Relaxed structures: RuSn2

Films of RuSn2 with (100) faces were cut to different thicknesses. Each has the bulk's composition, and bare surfaces. The in-plane lattice was held at the bulk's, and all atoms relaxed.

The (100) surface of RuSn2 (I4/mcm), 6.4 Å film, relaxed in r2SCAN:
12
Lattice="6.3795 0 0 0 5.7712 0 0 0 18.2458" pbc="T T F"
Sn 4.721 0 6.867
Sn 1.658 2.886 6.867
Sn 1.13 0 7.756
Sn 5.249 2.886 7.756
Ru 3.19 1.443 8.526
Ru 3.19 4.328 8.526
Ru 0 1.443 9.72
Ru 0 4.328 9.72
Sn 4.32 0 10.49
Sn 2.059 2.886 10.49
Sn 1.531 0 11.379
Sn 4.848 2.886 11.379

The (100) surface of RuSn2 (I4/mcm), 6.4 Å film, relaxed in PBEsol:
12
Lattice="6.3556 0 0 0 5.7117 0 0 0 18.2458" pbc="T T F"
Sn 4.694 0 6.879
Sn 1.661 2.856 6.879
Sn 1.137 0 7.727
Sn 5.219 2.856 7.727
Ru 3.178 1.428 8.563
Ru 3.178 4.284 8.563
Ru 0 1.428 9.683
Ru 0 4.284 9.683
Sn 4.315 0 10.519
Sn 2.041 2.856 10.519
Sn 1.516 0 11.367
Sn 4.839 2.856 11.367

The (100) surface of RuSn2 (I4/mcm), 6.4 Å film, relaxed in r2SCAN+SOC:
12
Lattice="6.38 0 0 0 5.7691 0 0 0 18.2458" pbc="T T F"
Sn 4.717 0 6.856
Sn 1.662 2.885 6.856
Sn 1.123 0 7.76
Sn 5.257 2.885 7.76
Ru 3.19 1.442 8.516
Ru 3.19 4.327 8.516
Ru 0 1.442 9.73
Ru 0 4.327 9.73
Sn 4.313 0 10.486
Sn 2.067 2.885 10.486
Sn 1.528 0 11.39
Sn 4.852 2.885 11.39

The (100) surface of RuSn2 (I4/mcm), 9.5 Å film, relaxed in r2SCAN:
18
Lattice="6.3795 0 0 0 5.7712 0 0 0 21.4235" pbc="T T F"
Sn 4.936 0 6.394
Sn 1.443 2.886 6.394
Ru 3.19 1.443 7.713
Ru 3.19 4.328 7.713
Sn 1.035 0 8.445
Sn 5.344 2.886 8.445
Sn 4.277 0 9.738
Sn 2.103 2.886 9.738
Ru 0 1.443 10.712
Ru 0 4.328 10.712
Sn 2.103 0 11.686
Sn 4.277 2.886 11.686
Sn 5.344 0 12.979
Sn 1.035 2.886 12.979
Ru 3.19 1.443 13.711
Ru 3.19 4.328 13.711
Sn 1.443 0 15.029
Sn 4.936 2.886 15.029

The (100) surface of RuSn2 (I4/mcm), 9.5 Å film, relaxed in PBEsol:
18
Lattice="6.3556 0 0 0 5.7117 0 0 0 21.4235" pbc="T T F"
Sn 4.971 0 6.436
Sn 1.385 2.856 6.436
Ru 3.178 1.428 7.715
Ru 3.178 4.284 7.715
Sn 1.02 0 8.454
Sn 5.335 2.856 8.454
Sn 4.253 0 9.745
Sn 2.103 2.856 9.745
Ru 0 1.428 10.712
Ru 0 4.284 10.712
Sn 2.103 0 11.679
Sn 4.253 2.856 11.679
Sn 5.335 0 12.97
Sn 1.02 2.856 12.97
Ru 3.178 1.428 13.709
Ru 3.178 4.284 13.709
Sn 1.385 0 14.987
Sn 4.971 2.856 14.987

The (100) surface of RuSn2 (I4/mcm), 9.5 Å film, relaxed in r2SCAN+SOC:
18
Lattice="6.38 0 0 0 5.7691 0 0 0 21.4235" pbc="T T F"
Sn 4.937 0 6.395
Sn 1.443 2.885 6.395
Ru 3.19 1.442 7.716
Ru 3.19 4.327 7.716
Sn 1.033 0 8.442
Sn 5.347 2.885 8.442
Sn 4.278 0 9.74
Sn 2.102 2.885 9.74
Ru 0 1.442 10.712
Ru 0 4.327 10.712
Sn 2.102 0 11.683
Sn 4.278 2.885 11.683
Sn 5.347 0 12.981
Sn 1.033 2.885 12.981
Ru 3.19 1.442 13.708
Ru 3.19 4.327 13.708
Sn 1.443 0 15.028
Sn 4.937 2.885 15.028

The (100) surface of RuSn2 (I4/mcm), 12.7 Å film, relaxed in r2SCAN:
24
Lattice="6.3795 0 0 0 5.7712 0 0 0 24.6013" pbc="T T F"
Sn 4.946 0 6.417
Sn 1.433 2.886 6.417
Ru 3.19 1.443 7.722
Ru 3.19 4.328 7.722
Sn 1.046 0 8.445
Sn 5.333 2.886 8.445
Sn 4.264 0 9.736
Sn 2.116 2.886 9.736
Ru 0 1.443 10.664
Ru 0 4.328 10.664
Sn 2.134 0 11.752
Sn 4.245 2.886 11.752
Sn 5.324 0 12.849
Sn 1.055 2.886 12.849
Ru 3.19 1.443 13.937
Ru 3.19 4.328 13.937
Sn 1.074 0 14.865
Sn 5.305 2.886 14.865
Sn 4.236 0 16.156
Sn 2.143 2.886 16.156
Ru 0 1.443 16.879
Ru 0 4.328 16.879
Sn 1.757 0 18.185
Sn 4.623 2.886 18.185

The (100) surface of RuSn2 (I4/mcm), 12.7 Å film, relaxed in PBEsol:
24
Lattice="6.3556 0 0 0 5.7117 0 0 0 24.6013" pbc="T T F"
Sn 4.974 0 6.455
Sn 1.381 2.856 6.455
Ru 3.178 1.428 7.727
Ru 3.178 4.284 7.727
Sn 1.031 0 8.461
Sn 5.325 2.856 8.461
Sn 4.243 0 9.745
Sn 2.113 2.856 9.745
Ru 0 1.428 10.678
Ru 0 4.284 10.678
Sn 2.133 0 11.747
Sn 4.223 2.856 11.747
Sn 5.31 0 12.854
Sn 1.045 2.856 12.854
Ru 3.178 1.428 13.923
Ru 3.178 4.284 13.923
Sn 1.065 0 14.857
Sn 5.29 2.856 14.857
Sn 4.209 0 16.14
Sn 2.147 2.856 16.14
Ru 0 1.428 16.874
Ru 0 4.284 16.874
Sn 1.797 0 18.146
Sn 4.559 2.856 18.146

The (100) surface of RuSn2 (I4/mcm), 12.7 Å film, relaxed in r2SCAN+SOC:
24
Lattice="6.38 0 0 0 5.7691 0 0 0 24.6013" pbc="T T F"
Sn 4.95 0 6.421
Sn 1.43 2.885 6.421
Ru 3.19 1.442 7.723
Ru 3.19 4.327 7.723
Sn 1.045 0 8.444
Sn 5.335 2.885 8.444
Sn 4.263 0 9.739
Sn 2.117 2.885 9.739
Ru 0 1.442 10.664
Ru 0 4.327 10.664
Sn 2.135 0 11.752
Sn 4.245 2.885 11.752
Sn 5.325 0 12.849
Sn 1.055 2.885 12.849
Ru 3.19 1.442 13.938
Ru 3.19 4.327 13.938
Sn 1.073 0 14.862
Sn 5.307 2.885 14.862
Sn 4.235 0 16.158
Sn 2.145 2.885 16.158
Ru 0 1.442 16.879
Ru 0 4.327 16.879
Sn 1.76 0 18.18
Sn 4.62 2.885 18.18

The (100) surface of RuSn2 (I4/mcm), 15.9 Å film, relaxed in r2SCAN:
30
Lattice="6.3795 0 0 0 5.7712 0 0 0 27.7791" pbc="T T F"
Sn 4.955 0 6.416
Sn 1.424 2.886 6.416
Ru 3.19 1.443 7.707
Ru 3.19 4.328 7.707
Sn 1.045 0 8.439
Sn 5.334 2.886 8.439
Sn 4.259 0 9.728
Sn 2.12 2.886 9.728
Ru 0 1.443 10.67
Ru 0 4.328 10.67
Sn 2.133 0 11.745
Sn 4.247 2.886 11.745
Sn 5.338 0 12.844
Sn 1.042 2.886 12.844
Ru 3.19 1.443 13.89
Ru 3.19 4.328 13.89
Sn 1.042 0 14.935
Sn 5.338 2.886 14.935
Sn 4.247 0 16.034
Sn 2.133 2.886 16.034
Ru 0 1.443 17.109
Ru 0 4.328 17.109
Sn 2.12 0 18.051
Sn 4.259 2.886 18.051
Sn 5.334 0 19.34
Sn 1.045 2.886 19.34
Ru 3.19 1.443 20.072
Ru 3.19 4.328 20.072
Sn 1.424 0 21.363
Sn 4.955 2.886 21.363

The (100) surface of RuSn2 (I4/mcm), 15.9 Å film, relaxed in PBEsol:
30
Lattice="6.3556 0 0 0 5.7117 0 0 0 27.7791" pbc="T T F"
Sn 4.979 0 6.459
Sn 1.376 2.856 6.459
Ru 3.178 1.428 7.721
Ru 3.178 4.284 7.721
Sn 1.03 0 8.461
Sn 5.326 2.856 8.461
Sn 4.238 0 9.744
Sn 2.117 2.856 9.744
Ru 0 1.428 10.686
Ru 0 4.284 10.686
Sn 2.129 0 11.748
Sn 4.227 2.856 11.748
Sn 5.321 0 12.852
Sn 1.034 2.856 12.852
Ru 3.178 1.428 13.89
Ru 3.178 4.284 13.89
Sn 1.034 0 14.927
Sn 5.321 2.856 14.927
Sn 4.227 0 16.031
Sn 2.129 2.856 16.031
Ru 0 1.428 17.093
Ru 0 4.284 17.093
Sn 2.117 0 18.035
Sn 4.238 2.856 18.035
Sn 5.326 0 19.318
Sn 1.03 2.856 19.318
Ru 3.178 1.428 20.058
Ru 3.178 4.284 20.058
Sn 1.376 0 21.32
Sn 4.979 2.856 21.32

The (100) surface of RuSn2 (I4/mcm), 15.9 Å film, relaxed in r2SCAN+SOC:
30
Lattice="6.38 0 0 0 5.7691 0 0 0 27.7791" pbc="T T F"
Sn 4.958 0 6.418
Sn 1.422 2.885 6.418
Ru 3.19 1.442 7.707
Ru 3.19 4.327 7.707
Sn 1.044 0 8.438
Sn 5.336 2.885 8.438
Sn 4.259 0 9.73
Sn 2.121 2.885 9.73
Ru 0 1.442 10.669
Ru 0 4.327 10.669
Sn 2.133 0 11.745
Sn 4.247 2.885 11.745
Sn 5.339 0 12.845
Sn 1.041 2.885 12.845
Ru 3.19 1.442 13.89
Ru 3.19 4.327 13.89
Sn 1.041 0 14.934
Sn 5.339 2.885 14.934
Sn 4.247 0 16.035
Sn 2.133 2.885 16.035
Ru 0 1.442 17.11
Ru 0 4.327 17.11
Sn 2.121 0 18.049
Sn 4.259 2.885 18.049
Sn 5.336 0 19.341
Sn 1.044 2.885 19.341
Ru 3.19 1.442 20.072
Ru 3.19 4.327 20.072
Sn 1.422 0 21.361
Sn 4.958 2.885 21.361
